Monoclinic Ni4SbB3O10 from first principles

The starting structure is that of Cd4BiB3O10 (Cm), with Cd replaced by Ni, and Bi replaced by Sb.

Method
VASP relaxed the atoms and the lattice in PBE+U, with PBE PAW potentials (B, O, Ni_pv, Sb), a 520 eV cutoff, Gaussian smearing of 0.05 eV, U = 6.2 eV on Ni d and 4×4×7 k-points along the computed cell's own vectors. r2SCAN was run once at that geometry, with no U, from the same starting spins. The spins are collinear and spin–orbit coupling is left out, so no moment has an orbital part. An atom's moment is the part within a sphere round it, so the atoms' moments needn't add up to the cell's. In a test, such moments on V to Ni lay typically 0.2 to 0.4 μB from measured ordered moments. In a test, a search of spin orders like the one below ended with antiparallel spins for three in four known antiferromagnets, and with parallel ones for seven in eight ferromagnets.

Computing times, on virtual CPUs of a shared server
Method | k-points | Work | Runs | Total CPU time
PBE+U (VASP) | 4×4×7 | 1 cell of 18 atoms, relaxed | 6 | 3.5 h
r2SCAN (VASP) | 4×4×7 | 1 cell of 18 atoms, fixed geometry | 1 | 46 min
A total includes any relaxation, mostly from another method's geometry, and further runs for band edges, spin states, other properties or references, whose cells and meshes can differ.

A machine-learned potential finds that the relaxed structure, once disturbed, distorts and gains about 14 meV per atom or more. The PBE+U formation energy is against the pure elements, each relaxed by the same method but with no U on Ni. It includes the fitted corrections of Wang et al. (2021) that the Materials Project uses: −0.687 eV for each O and −2.541 eV for each Ni. In a test on known compounds, such values lay typically 0.05 eV per atom from measured enthalpies, and over 0.18 in one case of ten. It doesn't show whether the crystal is stable against other compounds.

Structure
The crystal is monoclinic (Cm). Its 18-atom cell in JSON:
{"lattice_angstrom": [[3.8005, -7.8531, -0.0109], [3.8005, 7.8531, -0.0109], [-0.6052, 0.0, 3.129]], "species": ["B", "B", "B", "O", "O", "O", "O", "O", "O", "O", "O", "O", "O", "Ni", "Ni", "Ni", "Ni", "Sb"], "fractional": [[0.4062, 0.8, 0.4132], [0.8, 0.4062, 0.4132], [0.1855, 0.1855, 0.797], [0.5967, 0.2892, 0.397], [0.2892, 0.5967, 0.397], [0.3259, 0.884, 0.2478], [0.884, 0.3259, 0.2478], [0.9209, 0.6062, 0.5891], [0.6062, 0.9209, 0.5891], [0.1731, 0.0179, 0.7485], [0.0179, 0.1731, 0.7485], [0.3681, 0.3681, 0.8963], [0.7897, 0.7897, 0.1019], [0.0419, 0.8113, 0.1693], [0.8113, 0.0419, 0.1693], [0.4475, 0.0936, 0.8267], [0.0936, 0.4475, 0.8267], [0.5912, 0.5912, 0.5146]]}

Spin moments in μB, in the same order of atoms:
PBE+U: 0.00 0.00 0.00 −0.03 0.03 −0.03 0.03 0.04 −0.04 0.01 −0.01 0.00 0.00 1.80 −1.80 −1.79 1.79 0.00
r2SCAN: 0.00 0.00 0.00 −0.06 0.06 −0.04 0.04 0.07 −0.07 0.01 −0.01 0.00 0.00 1.70 −1.70 −1.68 1.68 0.00

Results
Property | Method and value
Net spin moment of the 18-atom cell | PBE+U gives 0.00 μB, r2SCAN gives 0.00 μB
Formation energy | PBE+U gives −1.918 eV/atom
Volume | PBE+U gives 10.37 Å³ per atom

In PBE+U the state given has antiparallel spins that cancel, and a gap at the computed k-points. Its spins started with sizes of 3 μB on Ni. The crystal was first relaxed from a start with parallel spins, and two other patterns of signs were then tried at that geometry. The lower lay 3 meV per atom of Ni below the first state, so it was relaxed in its turn and is the one given. The first had parallel spins, with a net moment of 8.00 μB for this cell. So small a difference leaves the true order open. The relaxation kept the symmetry of the atoms and their starting spins. Any distortions of under 0.02 Å were then averaged out.